InRuGa (Cmcm)

InRuGa was derived from MgRuGa (Cmcm) by replacing Mg by In.

The geometry is from r2SCAN (VASP, 450 eV cutoff) under symmetry constraints. Single-point runs followed with optB88-vdW (VASP) and all-electron PBEsol (FLEUR). Values from the machine-learned potential PET-OMat-S follow a separate relaxation.

Computing times, on virtual CPUs of a shared Intel Xeon server
Method | k-points | One run
r2SCAN (VASP) | 9×9×8 | not given
r2SCAN (GPAW) | 9×9×8 | 2.8 min on 8 CPUs
optB88-vdW (VASP) | 9×9×8 | not given
PBEsol (FLEUR) | 9×9×8 | not given
SCAN (VASP) | 9×9×8 | not given
mBEEF (VASP) | 9×9×8 | not given
PET-OMat-S | n/a | under 1 s on 1 CPU
PBEsol+DMFT (w2dynamics) | 8×8×8 | not given
One run is the wall time to compute the 6-atom cell from scratch, at fixed geometry with those k-points, plus any analysis of its bands, orbitals and charges, which differs between methods. DMFT's k-points and times are for primitive cells, which can have fewer atoms, and one run covers its bands and all the iterations of its loop.

The density of states is a broadened average over interpolated bands, and can be 20% or more from the value at the Fermi level itself. A review of the runs doubts the density of states from r2SCAN (VASP) and mBEEF (VASP), as the average over energy may be far from the value at the Fermi level itself, and can even change the other way.

{"space_group": "Cmcm (No. 63)", "abc_angstrom": [4.579, 9.123, 4.719], "angles": [90, 90, 90], "sites": [["In", "4c", 0, 0.0863, 0.75], ["Ga", "4c", 0, 0.6045, 0.25], ["Ru", "4c", 0, 0.2437, 0.25]]}

Property | Method and value
Formation energy (eV/atom) | r2SCAN gives −0.085, PET-OMat-S gives −0.045
Volume per atom (Å³) | r2SCAN gives 16.43, PET-OMat-S gives 17.18
Bulk modulus (GPa) | PET-OMat-S gives 91
Density of states at E_F (states/eV per atom) | r2SCAN gives 0.32, optB88-vdW gives 0.40, PBEsol gives 0.39

It has no band gap in r2SCAN, and the states at the Fermi level are mainly Ru d. Dynamical mean-field theory (PBEsol+DMFT in w2dynamics; U = 4.7 eV and J = 0.62 eV on Ru d) describes the paramagnet at 600 K. Such results depend on U and J. The paramagnet is a Fermi liquid. It has a mass enhancement of 1.2 and no large unscreened d moment.

At 0 K, PET-OMat-S finds no imaginary vibration in a supercell of 48 atoms.